Relaxed structures: Al5P2Sb3

In Al5P2Sb3, every Sb atom was replaced by As or Bi. Each began in the structure of Al5P2Sb3, and the atoms and the lattice relaxed within its symmetry.

Al5P2Sb3 (Imm2), relaxed in r2SCAN (VASP):
{"group": "Imm2", "cell": {"a": 4.162, "b": 20.955, "c": 5.855}, "sites": [["Al", "2b", 0, 0.5, 0.9792], ["Al", "4d", 0, 0.1108, 0.977], ["Al", "4d", 0, 0.2902, 0.0291], ["P", "4d", 0, 0.2058, 0.7523], ["Sb", "2a", 0, 0, 0.7508], ["Sb", "4d", 0, 0.391, 0.7515]]}

Al5P2Sb3 (Imm2), relaxed in PBEsol (VASP):
{"group": "Imm2", "cell": {"a": 4.155, "b": 20.915, "c": 5.842}, "sites": [["Al", "2b", 0, 0.5, 0.022], ["Al", "4d", 0, 0.1109, 0.0234], ["Al", "4d", 0, 0.2899, 0.9696], ["P", "4d", 0, 0.2059, 0.2484], ["Sb", "2a", 0, 0, 0.2489], ["Sb", "4d", 0, 0.3906, 0.2481]]}

Al5P2As3 (Imm2), relaxed in r2SCAN (VASP):
{"group": "Imm2", "cell": {"a": 3.955, "b": 19.785, "c": 5.59}, "sites": [["Al", "2a", 0, 0, 0.006], ["Al", "4d", 0, 0.2031, 0.9909], ["Al", "4d", 0, 0.3969, 0.0064], ["As", "2b", 0, 0.5, 0.2503], ["As", "4d", 0, 0.1028, 0.2498], ["P", "4d", 0, 0.2984, 0.2497]]}

Al5P2As3 (Imm2), relaxed in PBEsol (VASP):
{"group": "Imm2", "cell": {"a": 3.957, "b": 19.794, "c": 5.592}, "sites": [["Al", "2b", 0, 0.5, 0.0066], ["Al", "4d", 0, 0.1033, 0.0068], ["Al", "4d", 0, 0.2967, 0.9902], ["As", "2a", 0, 0, 0.2502], ["As", "4d", 0, 0.3969, 0.2496], ["P", "4d", 0, 0.2017, 0.2499]]}

Al5P2Bi3 (Imm2), relaxed in PBEsol (VASP):
{"group": "Imm2", "cell": {"a": 4.217, "b": 21.329, "c": 5.915}, "sites": [["Al", "2a", 0, 0, 0.9723], ["Al", "4d", 0, 0.2127, 0.0371], ["Al", "4d", 0, 0.3862, 0.9705], ["Bi", "2b", 0, 0.5, 0.7537], ["Bi", "4d", 0, 0.1115, 0.7532], ["P", "4d", 0, 0.2924, 0.7512]]}

Al5P2Bi3 (Imm2), held on the lattice of Al5P2Sb3, relaxed in r2SCAN (VASP):
{"group": "Imm2", "cell": {"a": 4.164, "b": 20.955, "c": 5.852}, "sites": [["Al", "2a", 0, 0, 0.9732], ["Al", "4d", 0, 0.2123, 0.0367], ["Al", "4d", 0, 0.3867, 0.9713], ["Bi", "2b", 0, 0.5, 0.7529], ["Bi", "4d", 0, 0.1112, 0.7527], ["P", "4d", 0, 0.2926, 0.7512]]}

Al5P2Bi3 (Imm2), held on the lattice of Al5P2Sb3, relaxed in PBEsol (VASP):
{"group": "Imm2", "cell": {"a": 4.158, "b": 20.915, "c": 5.838}, "sites": [["Al", "2a", 0, 0, 0.9693], ["Al", "4d", 0, 0.2133, 0.04], ["Al", "4d", 0, 0.3863, 0.9699], ["Bi", "2b", 0, 0.5, 0.7538], ["Bi", "4d", 0, 0.1123, 0.7541], ["P", "4d", 0, 0.2922, 0.7495]]}
